Relaxed structures: CoN

In CoN, every Co atom was replaced by Zn or Ir. Each began in the structure of CoN, and the atoms and the lattice relaxed within its symmetry.

CoN (F-43m), relaxed in rMS-RPBEl (VASP):
{"group": "F-43m", "cell": {"a": 4.233}, "sites": [["Co", "4a", 0, 0, 0], ["N", "4c", 0.25, 0.25, 0.25]]}

CoN (F-43m), relaxed in HSE06 (VASP):
{"group": "F-43m", "cell": {"a": 4.198}, "sites": [["Co", "4a", 0, 0, 0], ["N", "4c", 0.25, 0.25, 0.25]]}

CoN (F-43m), relaxed in optB88-vdW (SIESTA):
{"group": "F-43m", "cell": {"a": 4.263}, "sites": [["Co", "4a", 0, 0, 0], ["N", "4c", 0.25, 0.25, 0.25]]}

ZnN (F-43m), relaxed in r2SCAN (VASP):
{"group": "F-43m", "cell": {"a": 4.534}, "sites": [["N", "4c", 0.25, 0.25, 0.25], ["Zn", "4a", 0, 0, 0]]}

ZnN (F-43m), relaxed in rMS-RPBEl (VASP):
{"group": "F-43m", "cell": {"a": 4.568}, "sites": [["N", "4c", 0.25, 0.25, 0.25], ["Zn", "4a", 0, 0, 0]]}

ZnN (F-43m), relaxed in rSCAN (GPAW):
{"group": "F-43m", "cell": {"a": 4.521}, "sites": [["N", "4c", 0.25, 0.25, 0.25], ["Zn", "4a", 0, 0, 0]]}

ZnN (F-43m), relaxed in HSE06 (VASP):
{"group": "F-43m", "cell": {"a": 4.556}, "sites": [["N", "4c", 0.25, 0.25, 0.25], ["Zn", "4a", 0, 0, 0]]}

ZnN (F-43m), relaxed in optB88-vdW (SIESTA):
{"group": "F-43m", "cell": {"a": 4.589}, "sites": [["N", "4c", 0.25, 0.25, 0.25], ["Zn", "4a", 0, 0, 0]]}

IrN (F-43m), unstable to distortion according to a learned potential, relaxed in r2SCAN (VASP):
{"group": "F-43m", "cell": {"a": 4.626}, "sites": [["Ir", "4a", 0, 0, 0], ["N", "4c", 0.25, 0.25, 0.25]]}

IrN (F-43m), unstable to distortion according to a learned potential, relaxed in PBEsol (VASP):
{"group": "F-43m", "cell": {"a": 4.595}, "sites": [["Ir", "4a", 0, 0, 0], ["N", "4c", 0.25, 0.25, 0.25]]}

IrN (F-43m), unstable to distortion according to a learned potential, relaxed in LDA (GPAW):
{"group": "F-43m", "cell": {"a": 4.537}, "sites": [["Ir", "4a", 0, 0, 0], ["N", "4c", 0.25, 0.25, 0.25]]}

IrN (F-43m), unstable to distortion according to a learned potential, relaxed in rMS-RPBEl (VASP):
{"group": "F-43m", "cell": {"a": 4.617}, "sites": [["Ir", "4a", 0, 0, 0], ["N", "4c", 0.25, 0.25, 0.25]]}

IrN (F-43m), unstable to distortion according to a learned potential, relaxed in rSCAN (GPAW):
{"group": "F-43m", "cell": {"a": 4.602}, "sites": [["Ir", "4a", 0, 0, 0], ["N", "4c", 0.25, 0.25, 0.25]]}

IrN (F-43m), unstable to distortion according to a learned potential, relaxed in HSE06 (VASP):
{"group": "F-43m", "cell": {"a": 4.596}, "sites": [["Ir", "4a", 0, 0, 0], ["N", "4c", 0.25, 0.25, 0.25]]}

IrN (F-43m), unstable to distortion according to a learned potential, relaxed in optB88-vdW (SIESTA):
{"group": "F-43m", "cell": {"a": 4.65}, "sites": [["Ir", "4a", 0, 0, 0], ["N", "4c", 0.25, 0.25, 0.25]]}

ZnN (F-43m), held on the lattice of CoN, relaxed in r2SCAN (VASP):
{"group": "F-43m", "cell": {"a": 4.22}, "sites": [["N", "4c", 0.25, 0.25, 0.25], ["Zn", "4a", 0, 0, 0]]}

ZnN (F-43m), held on the lattice of CoN, relaxed in PBEsol (VASP):
{"group": "F-43m", "cell": {"a": 4.198}, "sites": [["N", "4c", 0.25, 0.25, 0.25], ["Zn", "4a", 0, 0, 0]]}

ZnN (F-43m), held on the lattice of CoN, relaxed in rMS-RPBEl (VASP):
{"group": "F-43m", "cell": {"a": 4.233}, "sites": [["N", "4c", 0.25, 0.25, 0.25], ["Zn", "4a", 0, 0, 0]]}

ZnN (F-43m), held on the lattice of CoN, relaxed in rSCAN (GPAW):
{"group": "F-43m", "cell": {"a": 4.223}, "sites": [["N", "4c", 0.25, 0.25, 0.25], ["Zn", "4a", 0, 0, 0]]}

ZnN (F-43m), held on the lattice of CoN, relaxed in HSE06 (VASP):
{"group": "F-43m", "cell": {"a": 4.198}, "sites": [["N", "4c", 0.25, 0.25, 0.25], ["Zn", "4a", 0, 0, 0]]}

ZnN (F-43m), held on the lattice of CoN, relaxed in optB88-vdW (SIESTA):
{"group": "F-43m", "cell": {"a": 4.263}, "sites": [["N", "4c", 0.25, 0.25, 0.25], ["Zn", "4a", 0, 0, 0]]}
